Relaxed structures: HgAlTlSnBr4

In HgAlTlSnBr4, every Al atom was replaced by Ga, In or Bi. Each began in the structure of HgAlTlSnBr4, and the atoms and the lattice relaxed within its symmetry.

HgAlTlSnBr4 (Cm), relaxed in r2SCAN (our DFT code):
{"group": "Cm", "cell": {"a": 13.495, "b": 4.399, "c": 9.663, "beta": 115.17}, "sites": [["Al", "2a", 0.3285, 0, 0.8903], ["Br", "2a", 0.1213, 0, 0.4159], ["Br", "2a", 0.1767, 0.5, 0.8271], ["Br", "2a", 0.3439, 0, 0.1661], ["Br", "2a", 0.3822, 0.5, 0.5579], ["Hg", "2a", 0.479, 0.5, 0.9481], ["Sn", "2a", 0.0061, 0.5, 0.5032], ["Tl", "2a", 0.1623, 0.5, 0.1913]]}

HgAlTlSnBr4 (Cm), relaxed in SG4 (VASP):
{"group": "Cm", "cell": {"a": 12.944, "b": 4.362, "c": 9.323, "beta": 113.37}, "sites": [["Al", "2a", 0.3358, 0, 0.8843], ["Br", "2a", 0.1153, 0, 0.4148], ["Br", "2a", 0.1879, 0.5, 0.8292], ["Br", "2a", 0.3478, 0, 0.1706], ["Br", "2a", 0.3688, 0.5, 0.5612], ["Hg", "2a", 0.4875, 0.5, 0.9482], ["Sn", "2a", 0.4992, 0, 0.5055], ["Tl", "2a", 0.1578, 0.5, 0.1862]]}

HgAlTlSnBr4 (Cm), relaxed in r2SCAN+D3(BJ) (our DFT code):
{"group": "Cm", "cell": {"a": 13.116, "b": 4.395, "c": 9.522, "beta": 114.31}, "sites": [["Al", "2a", 0.3318, 0, 0.8869], ["Br", "2a", 0.1211, 0, 0.418], ["Br", "2a", 0.1779, 0.5, 0.8274], ["Br", "2a", 0.3455, 0, 0.1656], ["Br", "2a", 0.3764, 0.5, 0.5608], ["Hg", "2a", 0.4837, 0.5, 0.9468], ["Sn", "2a", 0.0034, 0.5, 0.5049], ["Tl", "2a", 0.1601, 0.5, 0.1896]]}

HgAlTlSnBr4 (Cm), relaxed in HSE06 (our DFT code):
{"group": "Cm", "cell": {"a": 14.283, "b": 4.387, "c": 9.871, "beta": 117.03}, "sites": [["Al", "2a", 0.3179, 0, 0.8882], ["Br", "2a", 0.1182, 0, 0.4135], ["Br", "2a", 0.1763, 0.5, 0.826], ["Br", "2a", 0.3413, 0, 0.1686], ["Br", "2a", 0.3906, 0.5, 0.5503], ["Hg", "2a", 0.4743, 0.5, 0.9529], ["Sn", "2a", 0.0076, 0.5, 0.4962], ["Tl", "2a", 0.1737, 0.5, 0.2042]]}

HgAlTlSnBr4 (Cm), relaxed in HSEsol (our DFT code):
{"group": "Cm", "cell": {"a": 13.205, "b": 4.362, "c": 9.416, "beta": 114.35}, "sites": [["Al", "2a", 0.3301, 0, 0.8839], ["Br", "2a", 0.1168, 0, 0.4156], ["Br", "2a", 0.1834, 0.5, 0.8303], ["Br", "2a", 0.346, 0, 0.1705], ["Br", "2a", 0.3739, 0.5, 0.5575], ["Hg", "2a", 0.4859, 0.5, 0.9485], ["Sn", "2a", 0.0011, 0.5, 0.5027], ["Tl", "2a", 0.1627, 0.5, 0.1909]]}

HgTlGaSnBr4 (Cm), relaxed in PBEsol (our DFT code):
{"group": "Cm", "cell": {"a": 13.119, "b": 4.346, "c": 9.178, "beta": 112.78}, "sites": [["Br", "2a", 0.1268, 0, 0.4352], ["Br", "2a", 0.1716, 0.5, 0.8261], ["Br", "2a", 0.3502, 0, 0.1693], ["Br", "2a", 0.3708, 0.5, 0.5712], ["Ga", "2a", 0.3151, 0, 0.8236], ["Hg", "2a", 0.4883, 0.5, 0.9771], ["Sn", "2a", 0.4977, 0, 0.5007], ["Tl", "2a", 0.1795, 0.5, 0.1969]]}

HgTlGaSnBr4 (Cm), relaxed in HSE06 (our DFT code):
{"group": "Cm", "cell": {"a": 14.355, "b": 4.41, "c": 9.534, "beta": 113.95}, "sites": [["Br", "2a", 0.1214, 0, 0.4308], ["Br", "2a", 0.1659, 0.5, 0.8251], ["Br", "2a", 0.3512, 0, 0.1758], ["Br", "2a", 0.382, 0.5, 0.5564], ["Ga", "2a", 0.2981, 0, 0.8316], ["Hg", "2a", 0.4865, 0.5, 0.9738], ["Sn", "2a", 0.0001, 0.5, 0.4934], ["Tl", "2a", 0.1947, 0.5, 0.2131]]}

HgTlGaSnBr4 (Cm), relaxed in HSEsol (our DFT code):
{"group": "Cm", "cell": {"a": 13.385, "b": 4.351, "c": 9.196, "beta": 112.76}, "sites": [["Br", "2a", 0.1266, 0, 0.4394], ["Br", "2a", 0.1723, 0.5, 0.8282], ["Br", "2a", 0.3532, 0, 0.176], ["Br", "2a", 0.3719, 0.5, 0.5679], ["Ga", "2a", 0.3069, 0, 0.8076], ["Hg", "2a", 0.4872, 0.5, 0.9823], ["Sn", "2a", 0.4975, 0, 0.5005], ["Tl", "2a", 0.1845, 0.5, 0.1981]]}

HgTlInSnBr4 (Cm), relaxed in PBEsol (our DFT code):
{"group": "Cm", "cell": {"a": 13.134, "b": 4.418, "c": 9.294, "beta": 112.5}, "sites": [["Br", "2a", 0.1268, 0, 0.4361], ["Br", "2a", 0.1592, 0.5, 0.8267], ["Br", "2a", 0.3495, 0, 0.175], ["Br", "2a", 0.3727, 0.5, 0.5683], ["Hg", "2a", 0.4958, 0.5, 0.9875], ["In", "2a", 0.3154, 0, 0.8086], ["Sn", "2a", 0.4981, 0, 0.4993], ["Tl", "2a", 0.1824, 0.5, 0.1986]]}

HgTlInSnBr4 (Cm), relaxed in HSE06 (our DFT code):
{"group": "Cm", "cell": {"a": 14.356, "b": 4.468, "c": 9.577, "beta": 113.02}, "sites": [["Br", "2a", 0.1219, 0, 0.4379], ["Br", "2a", 0.1579, 0.5, 0.8256], ["Br", "2a", 0.3542, 0, 0.1864], ["Br", "2a", 0.3809, 0.5, 0.5602], ["Hg", "2a", 0.4923, 0.5, 0.9883], ["In", "2a", 0.2967, 0, 0.7968], ["Sn", "2a", 0.4982, 0, 0.4967], ["Tl", "2a", 0.198, 0.5, 0.208]]}

HgTlInSnBr4 (Cm), relaxed in HSEsol (our DFT code):
{"group": "Cm", "cell": {"a": 13.385, "b": 4.419, "c": 9.32, "beta": 112.53}, "sites": [["Br", "2a", 0.1252, 0, 0.4367], ["Br", "2a", 0.1596, 0.5, 0.827], ["Br", "2a", 0.3512, 0, 0.1787], ["Br", "2a", 0.3737, 0.5, 0.5645], ["Hg", "2a", 0.4958, 0.5, 0.9873], ["In", "2a", 0.3107, 0, 0.8064], ["Sn", "2a", 0.4978, 0, 0.4984], ["Tl", "2a", 0.186, 0.5, 0.201]]}

HgTlBiSnBr4 (Cm), unstable to distortion according to a learned potential, relaxed in PBEsol (our DFT code) (doubtful: it relaxed to a cell whose proportions differ from the given one's by over 8%):
{"group": "Cm", "cell": {"a": 15.813, "b": 4.865, "c": 7.746, "beta": 109.5}, "sites": [["Bi", "2a", 0.0758, 0.5, 0.091], ["Br", "2a", 0.0991, 0, 0.4952], ["Br", "2a", 0.2041, 0.5, 0.8941], ["Br", "2a", 0.3735, 0.5, 0.5566], ["Br", "2a", 0.4192, 0, 0.2003], ["Hg", "2a", 0.0131, 0, 0.9076], ["Sn", "2a", 0.014, 0.5, 0.588], ["Tl", "2a", 0.3012, 0, 0.7673]]}

HgTlBiSnBr4 (Cm), unstable to distortion according to a learned potential, relaxed in SG4 (VASP) (doubtful: it relaxed to a cell whose proportions differ from the given one's by over 8%):
{"group": "Cm", "cell": {"a": 16.037, "b": 4.893, "c": 7.684, "beta": 108.83}, "sites": [["Bi", "2a", 0.0741, 0.5, 0.0892], ["Br", "2a", 0.098, 0, 0.5002], ["Br", "2a", 0.2009, 0.5, 0.8879], ["Br", "2a", 0.3752, 0.5, 0.5595], ["Br", "2a", 0.4204, 0, 0.1986], ["Hg", "2a", 0.0144, 0, 0.9045], ["Sn", "2a", 0.0157, 0.5, 0.5941], ["Tl", "2a", 0.3014, 0, 0.7658]]}

HgTlBiSnBr4 (Cm), unstable to distortion according to a learned potential, relaxed in r2SCAN+D3(BJ) (our DFT code):
{"group": "Cm", "cell": {"a": 15.145, "b": 4.86, "c": 8.188, "beta": 110.28}, "sites": [["Bi", "2a", 0.4192, 0, 0.9086], ["Br", "2a", 0.086, 0.5, 0.7911], ["Br", "2a", 0.1314, 0, 0.4468], ["Br", "2a", 0.2901, 0, 0.0951], ["Br", "2a", 0.3969, 0.5, 0.515], ["Hg", "2a", 0.4905, 0.5, 0.0767], ["Sn", "2a", 0.4931, 0, 0.4419], ["Tl", "2a", 0.1928, 0.5, 0.2248]]}

HgTlBiSnBr4 (Cm), unstable to distortion according to a learned potential, relaxed in HSEsol (our DFT code):
{"group": "Cm", "cell": {"a": 15.818, "b": 4.83, "c": 7.942, "beta": 109.52}, "sites": [["Bi", "2a", 0.0759, 0.5, 0.0843], ["Br", "2a", 0.1004, 0, 0.4949], ["Br", "2a", 0.203, 0.5, 0.8952], ["Br", "2a", 0.3766, 0.5, 0.5627], ["Br", "2a", 0.4214, 0, 0.2058], ["Hg", "2a", 0.0109, 0, 0.9114], ["Sn", "2a", 0.0113, 0.5, 0.5716], ["Tl", "2a", 0.3006, 0, 0.7742]]}
